Relaxed structures: ZnP2

The amount of Ag in ZnP2 was varied, by putting it in place of one Zn atom (site 1 of 2) in cells of 48 and 24 atoms. In each cell the atoms and the lattice relaxed.

ZnP2 (P21/c), relaxed in PBE (VASP):
{"group": "P2_1/c", "cell": {"a": 8.878, "b": 7.329, "c": 7.612, "beta": 102.41}, "sites": [["P", "4e", 0.0775, 0.2441, 0.895], ["P", "4e", 0.2352, 0.0195, 0.4409], ["P", "4e", 0.242, 0.0164, 0.9276], ["P", "4e", 0.3747, 0.0736, 0.7165], ["Zn", "4e", 0.081, 0.7468, 0.3944], ["Zn", "4e", 0.3926, 0.0961, 0.2246]]}

Ag substituting for Zn (site 1 of 2) in ZnP2 (P21/c), 6.25% Ag, relaxed in PBE (VASP):
48
Lattice="7.348 0.0277 7.4043 -1.5938 7.339 7.3817 -1.6398 -7.3386 7.3711" pbc="T T T"
Zn 0.092 -1.852 2.895
P 0.092 1.848 2.893
P 1.404 0.109 3.252
P 2.192 0.498 5.294
Zn 4.147 -0.724 5.727
P -0.744 -5.534 6.598
Zn -0.73 -1.8 6.602
P -0.733 1.8 6.622
Zn -0.714 5.527 6.612
P 0.658 0.103 6.847
P 0.57 -3.799 6.925
P 0.556 3.543 6.965
P 5.043 -0.1 7.91
P 1.363 -4.187 8.981
Zn 1.547 0.724 9.03
P 1.384 3.15 8.983
Zn 3.355 -2.943 9.444
Zn 3.388 4.389 9.41
P 3.524 -0.508 9.482
Zn -1.526 -1.853 10.299
P -1.523 1.856 10.309
P -0.191 -3.792 10.501
P -0.199 0.129 10.645
P -0.148 3.547 10.556
P 4.342 -0.096 11.516
P 4.283 -3.491 11.632
P 4.285 3.811 11.614
P 5.682 -1.816 11.85
Zn 5.663 1.882 11.858
Ag 0.772 -4.357 12.744
P 0.599 0.532 12.687
Zn 0.752 2.96 12.738
Zn 2.598 -0.685 13.118
P 2.761 -3.076 13.18
P 2.74 4.199 13.171
P -0.952 0.118 14.233
P 3.549 -3.476 15.211
P 3.534 3.83 15.223
P 3.448 -0.083 15.316
Zn 4.786 -5.504 15.537
P 4.863 -1.747 15.57
Zn 4.825 1.838 15.568
P 4.849 5.567 15.55
Zn -0.072 0.725 16.432
P 1.907 -0.515 16.859
P 2.691 -0.115 18.908
P 4.028 -1.835 19.238
Zn 4.005 1.88 19.237

Ag substituting for Zn (site 1 of 2) in ZnP2 (P21/c), 12.5% Ag, relaxed in PBE (VASP):
24
Lattice="0.0466 7.3574 0.01 -1.6043 -0.0002 7.315 9.043 0.0556 0.0602" pbc="T T T"
P 6.868 3.889 0.493
P 6.77 7.3 0.576
Zn 8.116 1.871 0.824
P 8.166 5.629 0.841
P 3.032 3.171 1.607
Zn 3.2 0.744 1.665
Zn 5.05 4.42 2.057
P 5.233 6.87 2.12
P 0.127 1.854 2.887
Zn 0.162 5.515 2.891
P 1.468 3.558 3.132
P 1.437 0.112 3.238
P 6.057 7.287 4.149
P 6.017 3.875 4.241
Zn 7.347 1.91 4.473
P 7.395 5.569 4.475
P 2.238 0.49 5.272
Ag 2.476 2.983 5.347
Zn 4.27 6.651 5.712
P 4.477 4.265 5.775
P -0.691 1.804 6.571
Zn -0.67 5.542 6.576
P 0.687 0.096 6.805
P 0.592 3.548 6.896
